Relaxed structures: Sr3Fe2O5

Films of Sr3Fe2O5 with (010) faces were cut to different thicknesses. Each has the bulk's composition, and bare surfaces. Indices refer to the conventional cell of the ordered crystal (Immm). The in-plane lattice was held at the bulk's, and all atoms relaxed.

The (010) surface of Sr3Fe2O5 (Immm), 3.8 Å film, spin-polarized, relaxed in PBEsol:
20
Lattice="20.021 0 0 0 3.5469 0 0 0 14.8926" pbc="T T F"
O 1.936 0 6.01
O 18.085 0 6.01
Sr 0 1.773 6.176
Sr 3.803 1.773 6.397
Sr 16.218 1.773 6.397
O 6.279 1.773 6.816
O 13.742 1.773 6.816
O 10.01 1.773 6.87
Fe 8.129 1.773 6.965
Fe 11.892 1.773 6.965
Fe 1.882 0 7.928
Fe 18.139 0 7.928
O 0 0 8.023
O 3.732 0 8.076
O 16.289 0 8.076
Sr 6.208 0 8.496
Sr 13.813 0 8.496
Sr 10.01 0 8.716
O 8.075 1.773 8.882
O 11.946 1.773 8.882

The (010) surface of Sr3Fe2O5 (Immm), 5.7 Å film, spin-polarized, relaxed in PBEsol:
30
Lattice="20.021 0 0 0 3.5469 0 0 0 16.7852" pbc="T T F"
O 10.01 1.773 6.329
O 1.957 0 6.509
O 18.064 0 6.509
O 6.299 1.773 6.515
Fe 8.137 1.773 6.463
Fe 11.884 1.773 6.463
O 13.722 1.773 6.515
Sr 0 1.773 6.605
Sr 3.837 1.773 6.607
Sr 16.184 1.773 6.607
O 0 0 8.393
Fe 1.946 0 8.393
O 3.971 0 8.393
Sr 6.461 0 8.393
Sr 10.01 0 8.393
Sr 13.56 0 8.393
O 16.05 0 8.393
Fe 18.075 0 8.393
O 8.246 1.773 8.393
O 11.775 1.773 8.393
Sr 0 1.773 10.181
Sr 3.837 1.773 10.178
Sr 16.184 1.773 10.178
O 1.957 0 10.276
O 18.064 0 10.276
O 6.299 1.773 10.27
Fe 8.137 1.773 10.323
Fe 11.884 1.773 10.323
O 13.722 1.773 10.27
O 10.01 1.773 10.456

The (010) surface of Sr3Fe2O5 (Immm), 7.6 Å film, spin-polarized, relaxed in PBEsol:
40
Lattice="20.021 0 0 0 3.5469 0 0 0 18.6778" pbc="T T F"
O 1.974 0 6.286
O 18.047 0 6.286
Sr 0 1.773 6.373
Sr 3.818 1.773 6.495
Sr 16.203 1.773 6.495
O 10.01 1.773 6.587
O 6.305 1.773 6.669
Fe 8.138 1.773 6.67
Fe 11.883 1.773 6.67
O 13.716 1.773 6.669
O 0 0 8.096
Fe 1.891 0 8.161
O 3.818 0 8.223
O 16.203 0 8.223
Fe 18.13 0 8.161
Sr 6.361 0 8.456
Sr 10.01 0 8.523
Sr 13.66 0 8.456
O 8.17 1.773 8.683
O 11.851 1.773 8.683
O 1.84 0 9.994
O 18.181 0 9.994
Sr 0 1.773 10.155
Sr 3.649 1.773 10.222
Sr 16.372 1.773 10.222
O 6.192 1.773 10.454
Fe 8.12 1.773 10.517
Fe 11.901 1.773 10.517
O 13.829 1.773 10.454
O 10.01 1.773 10.581
Fe 1.872 0 12.008
O 3.705 0 12.008
O 16.315 0 12.008
Fe 18.149 0 12.008
O 0 0 12.091
Sr 6.193 0 12.183
Sr 13.828 0 12.183
Sr 10.01 0 12.305
O 8.037 1.773 12.392
O 11.984 1.773 12.392
